Relaxed structures: Rb2P2MnS6

Films of Rb2P2MnS6 with (010) faces were cut to different thicknesses. Each has the bulk's composition, and bare surfaces. The in-plane lattice was held at the bulk's, and all atoms relaxed.

Rb2P2MnS6 (P21/c), spin-polarized, relaxed in HSE06:
{"group": "P2_1/c", "cell": {"a": 6.211, "b": 12.501, "c": 9.205, "beta": 122.92}, "sites": [["Mn", "2a", 0, 0, 0], ["P", "4e", 0.3498, 0.537, 0.3759], ["Rb", "4e", 0.2976, 0.1756, 0.5233], ["S", "4e", 0.0664, 0.073, 0.7587], ["S", "4e", 0.2189, 0.6636, 0.4427], ["S", "4e", 0.4627, 0.0708, 0.2413]]}

Rb2P2MnS6 (P21/c), spin-polarized, relaxed in PBEsol:
{"group": "P2_1/c", "cell": {"a": 6.075, "b": 12.205, "c": 8.993, "beta": 123.98}, "sites": [["Mn", "2a", 0, 0, 0], ["P", "4e", 0.3422, 0.5393, 0.3727], ["Rb", "4e", 0.2985, 0.1755, 0.5266], ["S", "4e", 0.0458, 0.0732, 0.7497], ["S", "4e", 0.2155, 0.6683, 0.4488], ["S", "4e", 0.4639, 0.074, 0.2453]]}

Rb2P2MnS6 (P21/c), spin-polarized, relaxed in r2SCAN:
{"group": "P2_1/c", "cell": {"a": 6.163, "b": 12.401, "c": 9.117, "beta": 123.83}, "sites": [["Mn", "2a", 0, 0, 0], ["P", "4e", 0.345, 0.5394, 0.3745], ["Rb", "4e", 0.2948, 0.1746, 0.5233], ["S", "4e", 0.053, 0.0705, 0.7515], ["S", "4e", 0.2211, 0.6662, 0.4495], ["S", "4e", 0.4686, 0.0748, 0.2442]]}

The (010) surface of Rb2P2MnS6 (P21/c), 6.1 Å film, spin-polarized, relaxed in HSE06:
11
Lattice="6.21 -0.0522 0 -1.1324 7.7311 0 0 0 17.2827" pbc="T T F"
S 0.948 3.735 6.573
Rb 0.718 7.306 6.873
S 4.216 2.111 7.446
P -0.252 2.996 8.016
S 4.178 5.81 8.02
Mn 2.539 3.839 8.641
S 0.899 1.869 9.263
P 5.33 4.683 9.267
S 0.861 5.568 9.837
Rb 4.36 0.373 10.409
S 4.129 3.944 10.71

The (010) surface of Rb2P2MnS6 (P21/c), 6.1 Å film, spin-polarized, relaxed in PBEsol:
11
Lattice="6.0751 -0.0013 0 -1.0469 7.4584 0 0 0 17.2827" pbc="T T F"
S 1.017 3.574 6.584
Rb 0.799 7.052 6.878
S 4.111 2.043 7.465
P -0.202 2.85 8.032
S 4.079 5.704 7.967
Mn 2.514 3.729 8.641
S 0.95 1.753 9.315
P 5.23 4.607 9.251
S 0.918 5.414 9.817
Rb 4.229 0.405 10.404
S 4.012 3.883 10.699

The (010) surface of Rb2P2MnS6 (P21/c), 6.1 Å film, spin-polarized, relaxed in r2SCAN:
11
Lattice="6.1624 -0.0079 0 -1.07 7.5739 0 0 0 17.2827" pbc="T T F"
S 0.99 3.611 6.576
Rb 0.784 7.204 6.841
S 4.21 2.051 7.472
P -0.212 2.899 8.037
S 4.154 5.757 7.96
Mn 2.546 3.783 8.641
P 5.304 4.667 9.245
S 0.939 1.809 9.322
S 0.882 5.515 9.811
Rb 4.308 0.362 10.441
S 4.102 3.955 10.706

The (010) surface of Rb2P2MnS6 (P21/c), 12.2 Å film, spin-polarized, relaxed in HSE06:
22
Lattice="6.21 -0.0522 0 -1.1324 7.7311 0 0 0 23.3867" pbc="T T F"
S 0.92 3.514 6.483
Rb 0.611 7.553 6.789
S 4.206 1.992 7.546
S 4.16 5.766 7.761
P -0.265 2.94 8.013
Mn 2.547 3.808 8.487
P 5.322 4.747 9.065
S 0.887 1.965 9.374
S 0.872 5.655 9.552
S 4.171 4.135 10.606
Rb 4.495 0.159 10.74
Rb 0.824 4.051 12.647
S 1.632 0.296 12.781
S 4.544 1.763 13.834
S 3.426 5.805 14.012
P 2.783 0.907 14.321
Mn -1.124 7.7 14.9
P 2.274 6.779 15.374
S 1.621 1.926 15.626
S 0.535 5.884 15.84
Rb 4.283 3.661 16.598
S 3.459 7.354 16.904

The (010) surface of Rb2P2MnS6 (P21/c), 12.2 Å film, spin-polarized, relaxed in PBEsol:
22
Lattice="6.0751 -0.0013 0 -1.0469 7.4584 0 0 0 23.3867" pbc="T T F"
S 0.984 3.462 6.553
Rb 0.721 7.192 6.848
S 4.103 1.959 7.571
S 4.041 5.686 7.857
P -0.215 2.823 8.059
Mn 2.518 3.7 8.569
P 5.214 4.65 9.153
S 0.947 1.834 9.415
S 0.915 5.486 9.652
Rb 4.368 0.237 10.72
S 4.058 3.984 10.68
S 1.544 0.255 12.707
Rb 0.807 3.966 12.667
S 4.476 1.757 13.735
S 3.461 5.563 13.971
P 2.7 0.921 14.233
Mn -1.043 7.43 14.818
P 2.3 6.552 15.328
S 1.527 1.957 15.53
S 0.542 5.689 15.815
Rb 4.282 3.462 16.539
S 3.499 7.19 16.833

The (010) surface of Rb2P2MnS6 (P21/c), 12.2 Å film, spin-polarized, relaxed in r2SCAN:
22
Lattice="6.1624 -0.0079 0 -1.07 7.5739 0 0 0 23.3867" pbc="T T F"
S 0.957 3.475 6.507
Rb 0.697 7.366 6.779
S 4.199 1.963 7.553
S 4.121 5.731 7.792
P -0.227 2.868 8.031
Mn 2.552 3.755 8.522
P 5.291 4.715 9.1
S 0.933 1.896 9.395
S 0.884 5.586 9.599
S 4.141 4.076 10.638
Rb 4.46 0.182 10.737
Rb 0.843 3.973 12.649
S 1.595 0.293 12.748
S 4.5 1.795 13.788
S 3.479 5.679 13.991
P 2.744 0.932 14.286
Mn -1.064 7.546 14.864
P 2.319 6.651 15.355
S 1.575 1.948 15.594
S 0.583 5.754 15.834
Rb 4.313 3.575 16.608
S 3.503 7.258 16.879

The (010) surface of Rb2P2MnS6 (P21/c), 18.3 Å film, spin-polarized, relaxed in HSE06:
33
Lattice="6.21 -0.0522 0 -1.1324 7.7311 0 0 0 29.4907" pbc="T T F"
S 0.931 3.53 6.407
Rb 0.623 7.549 6.726
S 4.214 2.003 7.46
S 4.165 5.777 7.708
P -0.257 2.947 7.931
Mn 2.556 3.816 8.413
P 5.33 4.745 9
S 0.897 1.964 9.287
S 0.881 5.651 9.494
S 4.179 4.113 10.531
Rb 4.488 0.212 10.696
Rb 0.826 3.997 12.547
S 1.655 0.494 12.711
S 3.441 5.857 13.776
S 4.562 1.85 13.92
P 2.803 0.95 14.312
Mn 0 0 14.745
P 2.275 6.729 15.178
S 0.515 5.829 15.571
S 1.636 1.822 15.714
S 3.422 7.185 16.78
Rb 4.251 3.682 16.944
Rb 0.59 7.466 18.795
S 0.898 3.566 18.959
S 4.197 2.028 19.997
S 4.181 5.715 20.203
P -0.253 2.934 20.491
Mn 2.522 3.863 21.078
P 5.335 4.732 21.56
S 0.913 1.902 21.782
S 0.864 5.675 22.031
Rb 4.454 0.13 22.764
S 4.147 4.149 23.083

The (010) surface of Rb2P2MnS6 (P21/c), 18.3 Å film, spin-polarized, relaxed in PBEsol:
33
Lattice="6.0751 -0.0013 0 -1.0469 7.4584 0 0 0 29.4907" pbc="T T F"
S 0.985 3.503 6.554
Rb 0.738 7.176 6.863
S 4.104 1.985 7.553
S 4.04 5.712 7.899
P -0.215 2.844 8.05
Mn 2.52 3.715 8.572
P 5.216 4.653 9.174
S 0.951 1.839 9.393
S 0.915 5.489 9.682
S 4.062 3.957 10.689
Rb 4.387 0.271 10.769
Rb 0.833 3.889 12.636
S 1.565 0.417 12.699
S 3.489 5.608 13.814
S 4.488 1.841 13.869
P 2.717 0.956 14.283
Mn 0 0 14.745
P 2.311 6.501 15.207
S 0.54 5.616 15.621
S 1.539 1.849 15.676
S 3.463 7.041 16.792
Rb 4.195 3.568 16.854
Rb 0.642 7.187 18.722
S 0.966 3.5 18.802
S 4.113 1.968 19.809
S 4.078 5.618 20.097
P -0.188 2.804 20.317
Mn 2.508 3.742 20.918
P 5.243 4.613 21.441
S 0.989 1.745 21.592
S 0.925 5.472 21.938
Rb 4.29 0.281 22.628
S 4.043 3.954 22.937

The (010) surface of Rb2P2MnS6 (P21/c), 18.3 Å film, spin-polarized, relaxed in r2SCAN:
33
Lattice="6.1624 -0.0079 0 -1.07 7.5739 0 0 0 29.4907" pbc="T T F"
S 0.97 3.511 6.458
Rb 0.724 7.352 6.741
S 4.211 1.986 7.483
S 4.131 5.754 7.774
P -0.216 2.886 7.972
Mn 2.564 3.766 8.477
P 5.301 4.718 9.066
S 0.943 1.899 9.327
S 0.892 5.586 9.577
S 4.151 4.055 10.593
Rb 4.473 0.22 10.708
Rb 0.847 3.94 12.597
S 1.622 0.408 12.687
S 4.518 1.854 13.842
S 3.501 5.698 13.845
P 2.765 0.954 14.27
Mn 0 0 14.745
P 2.328 6.612 15.221
S 1.591 1.868 15.646
S 0.575 5.712 15.649
S 3.471 7.158 16.804
Rb 4.246 3.626 16.893
Rb 0.619 7.346 18.783
S 0.941 3.511 18.897
S 4.2 1.98 19.913
S 4.149 5.667 20.164
P -0.209 2.848 20.424
Mn 2.529 3.8 21.013
P 5.309 4.68 21.518
S 0.961 1.812 21.717
S 0.881 5.58 22.008
Rb 4.369 0.214 22.75
S 4.122 4.055 23.033
